Relaxed structures: Rb2NbSeCl5

In Rb2NbSeCl5, every Nb atom was replaced by V or Sb. Each began in the structure of Rb2NbSeCl5, and the atoms and the lattice relaxed within its symmetry.

Rb2NbSeCl5 (I4mm), relaxed in PBEsol (VASP):
{"group": "I4mm", "cell": {"a": 7.062, "c": 10.192}, "sites": [["Cl", "2a", 0, 0, 0.4806], ["Cl", "8c", 0.239, 0.239, 0.2531], ["Nb", "2a", 0, 0, 0.2285], ["Rb", "4b", 0, 0.5, 0.0007], ["Se", "2a", 0, 0, 0.9996]]}

Rb2NbSeCl5 (I4mm), relaxed in vdW-DF3-opt1 (Quantum ESPRESSO):
{"group": "I4mm", "cell": {"a": 7.0, "c": 10.025}, "sites": [["Cl", "2a", 0, 0, 0.4859], ["Cl", "8c", 0.2424, 0.2424, 0.2527], ["Nb", "2a", 0, 0, 0.2282], ["Rb", "4b", 0, 0.5, 0.001], ["Se", "2a", 0, 0, 0.9955]]}

Rb2VSeCl5 (I4mm), relaxed in PBEsol (VASP):
{"group": "I4mm", "cell": {"a": 7.064, "c": 9.519}, "sites": [["Cl", "2a", 0, 0, 0.4854], ["Cl", "8c", 0.2314, 0.2314, 0.2514], ["Rb", "4b", 0, 0.5, 0.0027], ["Se", "2a", 0, 0, 0.9975], ["V", "2a", 0, 0, 0.2284]]}

Rb2VSeCl5 (I4mm), relaxed in r2SCAN (VASP):
{"group": "I4mm", "cell": {"a": 7.139, "c": 9.725}, "sites": [["Cl", "2a", 0, 0, 0.4839], ["Cl", "8c", 0.23, 0.23, 0.2511], ["Rb", "4b", 0, 0.5, 0.0018], ["Se", "2a", 0, 0, 0.0025], ["V", "2a", 0, 0, 0.2281]]}

Rb2VSeCl5 (I4mm), relaxed in vdW-DF3-opt1 (Quantum ESPRESSO):
{"group": "I4mm", "cell": {"a": 7.004, "c": 9.398}, "sites": [["Cl", "2a", 0, 0, 0.49], ["Cl", "8c", 0.2343, 0.2343, 0.2514], ["Rb", "4b", 0, 0.5, 0.0026], ["Se", "2a", 0, 0, 0.9939], ["V", "2a", 0, 0, 0.2279]]}

Rb2SbSeCl5 (I4mm), relaxed in PBEsol (VASP):
{"group": "I4mm", "cell": {"a": 7.163, "c": 10.33}, "sites": [["Cl", "2a", 0, 0, 0.4713], ["Cl", "8c", 0.2429, 0.2429, 0.2571], ["Rb", "4b", 0, 0.5, 0.498], ["Sb", "2a", 0, 0, 0.2321], ["Se", "2a", 0, 0, 0.9948]]}

Rb2SbSeCl5 (I4mm), relaxed in r2SCAN (VASP):
{"group": "I4mm", "cell": {"a": 7.216, "c": 10.506}, "sites": [["Cl", "2a", 0, 0, 0.4676], ["Cl", "8c", 0.2409, 0.2409, 0.2563], ["Rb", "4b", 0, 0.5, 0.4985], ["Sb", "2a", 0, 0, 0.2324], ["Se", "2a", 0, 0, 0.0002]]}

Rb2SbSeCl5 (I4mm), relaxed in vdW-DF3-opt1 (Quantum ESPRESSO):
{"group": "I4mm", "cell": {"a": 7.121, "c": 10.077}, "sites": [["Cl", "2a", 0, 0, 0.4789], ["Cl", "8c", 0.247, 0.247, 0.256], ["Rb", "4b", 0, 0.5, 0.0005], ["Sb", "2a", 0, 0, 0.2315], ["Se", "2a", 0, 0, 0.987]]}

Rb2VSeCl5 (I4mm), held on the lattice of Rb2NbSeCl5, relaxed in HSE06 (VASP):
{"group": "I4mm", "cell": {"a": 7.245, "c": 10.497}, "sites": [["Cl", "2a", 0, 0, 0.4688], ["Cl", "8c", 0.2245, 0.2245, 0.251], ["Rb", "4b", 0, 0.5, 0.0005], ["Se", "2a", 0, 0, 0.0212], ["V", "2a", 0, 0, 0.2278]]}

Rb2VSeCl5 (I4mm), held on the lattice of Rb2NbSeCl5, relaxed in PBEsol (VASP):
{"group": "I4mm", "cell": {"a": 7.062, "c": 10.192}, "sites": [["Cl", "2a", 0, 0, 0.4733], ["Cl", "8c", 0.2304, 0.2304, 0.2515], ["Rb", "4b", 0, 0.5, 0.0015], ["Se", "2a", 0, 0, 0.0121], ["V", "2a", 0, 0, 0.2283]]}

Rb2VSeCl5 (I4mm), held on the lattice of Rb2NbSeCl5, relaxed in r2SCAN (VASP):
{"group": "I4mm", "cell": {"a": 7.143, "c": 10.33}, "sites": [["Cl", "2a", 0, 0, 0.4738], ["Cl", "8c", 0.229, 0.229, 0.2513], ["Rb", "4b", 0, 0.5, 0.0002], ["Se", "2a", 0, 0, 0.0151], ["V", "2a", 0, 0, 0.2281]]}

Rb2VSeCl5 (I4mm), held on the lattice of Rb2NbSeCl5, relaxed in vdW-DF3-opt1 (Quantum ESPRESSO):
{"group": "I4mm", "cell": {"a": 7.0, "c": 10.026}, "sites": [["Cl", "2a", 0, 0, 0.4787], ["Cl", "8c", 0.2336, 0.2336, 0.2514], ["Rb", "4b", 0, 0.5, 0.0016], ["Se", "2a", 0, 0, 0.0076], ["V", "2a", 0, 0, 0.2276]]}
